Computed properties of Ti3CrN4 (Pm-3m)

Ti3CrN4 was built from TiN (Fm-3m) by replacing 25% of the Ti by Cr in an ordered pattern.

Structure relaxed by PBEsol in the program Quantum ESPRESSO. Relaxed separately: the machine-learned potential MACE-MPA-0.

Computing times, on virtual CPUs of a shared server
Method | k-points | One run
PBEsol (Quantum ESPRESSO) | 8×8×8 | 85 s on 2 CPUs
r2SCAN (VASP) | 8×8×8 | not given
MACE-MPA-0 | n/a | under 1 s on 1 CPU
One run is the wall time to compute the 8-atom cell from scratch, at fixed geometry with those k-points, plus any analysis of its bands, orbitals and charges, which differs between methods.

The density of states is a broadened average over interpolated bands, and can be 20% or more from the value at the Fermi level itself. Bulk Ti3CrN4 was computed with parallel spins. At its relaxed geometry under PBEsol, the lower of two antiparallel starts ends about 60 meV per magnetic atom higher, and no other order was tried.

{"space_group": "Pm-3m (No. 221)", "abc_angstrom": [4.176, 4.176, 4.176], "angles": [90, 90, 90], "sites": [["N", "1b", 0.5, 0.5, 0.5], ["N", "3d", 0, 0, 0.5], ["Cr", "1a", 0, 0, 0], ["Ti", "3c", 0, 0.5, 0.5]]}

At 0 K, PBEsol finds no imaginary vibration at the zone centre.

Formation energy (eV/atom): PBEsol gives −1.616, MACE-MPA-0 gives −1.434
Bulk modulus (GPa): MACE-MPA-0 gives 226
Density of states within 0.4 eV of E_F (states/eV per atom): PBEsol gives 0.41